Relaxed structures: MoAs

In MoAs, every Mo atom was replaced by Nb, Ta or W. Each began in the structure of MoAs, and the atoms and the lattice relaxed within its symmetry.

MoAs (Pnma), relaxed in rev-vdW-DF2 (VASP):
{"group": "Pnma", "cell": {"a": 6.052, "b": 3.371, "c": 6.4}, "sites": [["As", "4c", 0.1881, 0.25, 0.4314], ["Mo", "4c", 0.0141, 0.25, 0.8171]]}

NbAs (Pnma), relaxed in r2SCAN (VASP):
{"group": "Pnma", "cell": {"a": 6.298, "b": 3.538, "c": 6.484}, "sites": [["As", "4c", 0.2018, 0.25, 0.4215], ["Nb", "4c", 0.0059, 0.25, 0.8135]]}

NbAs (Pnma), relaxed in PBEsol (GPAW):
{"group": "Pnma", "cell": {"a": 6.176, "b": 3.427, "c": 6.585}, "sites": [["As", "4c", 0.1929, 0.25, 0.4309], ["Nb", "4c", 0.0064, 0.25, 0.8143]]}

TaAs (Pnma), relaxed in r2SCAN (VASP):
{"group": "Pnma", "cell": {"a": 6.26, "b": 3.514, "c": 6.482}, "sites": [["As", "4c", 0.1963, 0.25, 0.4233], ["Ta", "4c", 0.0064, 0.25, 0.8171]]}

TaAs (Pnma), relaxed in PBEsol (GPAW):
{"group": "Pnma", "cell": {"a": 6.185, "b": 3.437, "c": 6.539}, "sites": [["As", "4c", 0.1912, 0.25, 0.4296], ["Ta", "4c", 0.0069, 0.25, 0.8163]]}

WAs (Pnma), relaxed in r2SCAN (VASP):
{"group": "Pnma", "cell": {"a": 6.108, "b": 3.403, "c": 6.296}, "sites": [["As", "4c", 0.1863, 0.25, 0.4298], ["W", "4c", 0.0172, 0.25, 0.8221]]}

WAs (Pnma), relaxed in PBEsol (GPAW):
{"group": "Pnma", "cell": {"a": 6.032, "b": 3.363, "c": 6.323}, "sites": [["As", "4c", 0.1841, 0.25, 0.4318], ["W", "4c", 0.0159, 0.25, 0.8197]]}

WAs (Pnma), relaxed in rev-vdW-DF2 (VASP):
{"group": "Pnma", "cell": {"a": 6.137, "b": 3.397, "c": 6.317}, "sites": [["As", "4c", 0.1853, 0.25, 0.4308], ["W", "4c", 0.0175, 0.25, 0.8221]]}

WAs (Pnma), relaxed in r2SCAN+rVV10 (VASP):
{"group": "Pnma", "cell": {"a": 6.09, "b": 3.392, "c": 6.295}, "sites": [["As", "4c", 0.1857, 0.25, 0.43], ["W", "4c", 0.017, 0.25, 0.8217]]}

NbAs (Pnma), held on the lattice of MoAs, relaxed in r2SCAN (VASP):
{"group": "Pnma", "cell": {"a": 6.042, "b": 3.383, "c": 6.376}, "sites": [["As", "4c", 0.1896, 0.25, 0.4298], ["Nb", "4c", 0.008, 0.25, 0.8152]]}

NbAs (Pnma), held on the lattice of MoAs, relaxed in PBEsol (GPAW):
{"group": "Pnma", "cell": {"a": 5.967, "b": 3.332, "c": 6.389}, "sites": [["As", "4c", 0.1856, 0.25, 0.4334], ["Nb", "4c", 0.0084, 0.25, 0.8155]]}
